MgMo5S8 (F-43m)

This crystal was built from MgCr5Se8 (F-43m) by replacing Cr by Mo, then replacing Se by S.

Method
r2SCAN: meta-GGA DFT (our DFT code), gave the structure
HSE06: hybrid DFT (VASP), relaxed for itself
PBEsol: plane-wave DFT (our DFT code), relaxed for itself

Computing times, on virtual CPUs of a shared AMD EPYC server
Method | k-points | One run
r2SCAN (our DFT code) | 5×5×5 | 37 s on 1 CPU
PBEsol (our DFT code) | 5×5×5 | 28 s on 1 CPU
r2SCAN+SOC (our DFT code) | 5×5×5 | 58 s on 4 CPUs
HSE06 (VASP) | 2×2×2 | not given
One run is the wall time to compute the 14-atom cell from scratch, at fixed geometry with those k-points, plus any analysis of its bands, orbitals and charges, which differs between methods. Semilocal runs correct the energies, forces and stresses of HSE06 (VASP) for a coarse k-mesh, and a single run's time leaves them out.

The formation energy's elemental references include the S8 molecule. The HSE06 k-mesh is coarse, which can put its gap about 0.05 eV off.

Properties
Band gap (eV): r2SCAN gives 0.29, HSE06 gives 0.86, PBEsol gives 0.09
Formation energy (eV/atom): r2SCAN gives −0.757, HSE06 gives −0.659, PBEsol gives −0.673
Volume per atom (Å³): r2SCAN gives 18.51, HSE06 gives 18.22, PBEsol gives 18.10
Bulk modulus (GPa): r2SCAN gives 131, PBEsol gives 136
Harmonic-mean hole mass (m_e): HSE06 gives 2.41
Shear modulus (GPa): r2SCAN gives 41, PBEsol gives 33

The r2SCAN gap is so narrow that the bands may be crossed or inverted. The tight-binding model GFN1-xTB disagrees on the volume per atom, giving 19.88 Å³.

Stability
At 0 K, PBEsol finds no imaginary vibration at the zone centre.

Structure
The crystal is cubic (F-43m). Its primitive cell in fractional coordinates:
a, b, c = 7.157, 7.157, 7.157 Å; α, β, γ = 60°, 60°, 60°
Mg 0 0 0
Mo 0.75 0.75 0.75
Mo 0.3954 0.8137 0.3954
Mo 0.3954 0.3954 0.8137
Mo 0.3954 0.3954 0.3954
Mo 0.8137 0.3954 0.3954
S 0.6235 0.1294 0.6235
S 0.6235 0.6235 0.1294
S 0.6235 0.6235 0.6235
S 0.1294 0.6235 0.6235
S 0.1386 0.5842 0.1386
S 0.1386 0.1386 0.5842
S 0.1386 0.1386 0.1386
S 0.5842 0.1386 0.1386

Mg has 4 S at 2.43 Å.